Relaxed structures: CuS2

A uniaxial stress strained CuS2 along [100]. Positive strain is tensile. The atoms and the rest of the lattice relaxed, so that the only stress is the imposed one.

CuS2 (Pnnm), +0.5% uniaxial strain along [100], relaxed in PBE (VASP):
{"group": "Pnnm", "cell": {"a": 4.743, "b": 5.844, "c": 3.624}, "sites": [["Cu", "2a", 0, 0, 0], ["S", "4g", 0.1721, 0.3961, 0]]}

CuS2 (Pnnm), +1% uniaxial strain along [100], relaxed in PBE (VASP):
{"group": "Pnnm", "cell": {"a": 4.767, "b": 5.831, "c": 3.621}, "sites": [["Cu", "2a", 0, 0, 0], ["S", "4g", 0.1714, 0.3959, 0]]}

CuS2 (Pnnm), +1.5% uniaxial strain along [100], relaxed in PBE (VASP):
{"group": "Pnnm", "cell": {"a": 4.79, "b": 5.816, "c": 3.617}, "sites": [["Cu", "2a", 0, 0, 0], ["S", "4g", 0.1706, 0.3956, 0]]}

CuS2 (Pnnm), +1.5% uniaxial strain along [100], other dimensions held, relaxed in PBE (VASP):
{"group": "Pnnm", "cell": {"a": 4.79, "b": 5.86, "c": 3.628}, "sites": [["Cu", "2a", 0, 0, 0], ["S", "4g", 0.1709, 0.3964, 0]]}
